Computed properties of Nb4Ru3Mo2 (P-3m1)

This crystal was derived from Nb4W3Mo2 (P-3m1) by replacing W by Ru.

We optimised the atoms and lattice with plane-wave r2SCAN in our DFT code, keeping the symmetry. For comparison we relaxed it with PBEsol (our DFT code).

Computing times, on virtual CPUs of a shared AMD EPYC server
Method | k-points | One run
r2SCAN (our DFT code) | 8×8×4 | 28 s on 1 CPU
PBEsol (our DFT code) | 8×8×4 | 20 s on 1 CPU
MS-PBEl (VASP) | 8×8×4 | not given
LAK (VASP) | 8×8×4 | not given
HSE06 (our DFT code) | 8×8×4 | 38 s on 6 CPUs
HISS+SOC (our DFT code) | 8×8×4 | 3 min on 16 CPUs
PBEsol+DMFT (w2dynamics) | 8×8×4 | not given
One run is the wall time to compute the 9-atom cell from scratch, at fixed geometry with those k-points, plus any analysis of its bands, orbitals and charges, which differs between methods. DMFT's k-points and times are for primitive cells, which can have fewer atoms, and one run covers its bands and all the iterations of its loop.

The resistivity is only the part that phonons cause in a perfect, ordered crystal, by the Boltzmann equation with harmonic phonons and no thermal expansion. In tests, half of 74 compounds measured 1.1 to 2 times r2SCAN's value, or 1.2 to 2.1 times PBEsol's, in part from their defects. A quarter measured more, carbides often several times as much, and a few about a third less than was computed. With a mean free path under about 3 nm a real metal's resistivity begins to saturate. That is left out, and may be why PBEsol puts titanium's and vanadium's about 25% high. Vanadium's is 60% high in r2SCAN, which makes its coupling too strong. The mean over directions is the inverse of the mean conductivity, and is near a polycrystal's value.

Method | Formation energy (eV/atom) | Volume per atom (Å³) | Resistivity from phonons at 300 K (mean over directions), in μΩ cm | Bulk modulus (GPa)
r2SCAN | −0.145 | 15.97 | 52.8 | n/a
PBEsol | −0.102 | 15.63 | 61.1 | 246

It has no band gap in r2SCAN, and the states at the Fermi level are mainly Ru d, Nb d and Mo d. It has none in HSE06 or HISS+SOC either. Dynamical mean-field theory (PBEsol+DMFT in w2dynamics; U = 3.2 eV and J = 0.53 eV on Mo d; U = 3 eV and J = 0.48 eV on Nb d; U = 4.7 eV and J = 0.62 eV on Ru d) describes the paramagnet at 600 K. Such results depend on U and J. The paramagnet is a Fermi liquid. It has a mass enhancement of 1.2 and no large unscreened d moment.

At 0 K, r2SCAN finds no imaginary vibration in a supercell of 162 atoms.

Trigonal, P-3m1 (No. 164), with a = 4.487 Å, c = 8.242 Å
Nb 2c (0, 0, 0.337), 2d (1/3, 2/3, 0.114)
Mo 2d (2/3, 1/3, 0.225)
Ru 1a (0, 0, 0), 2d (1/3, 2/3, 0.429)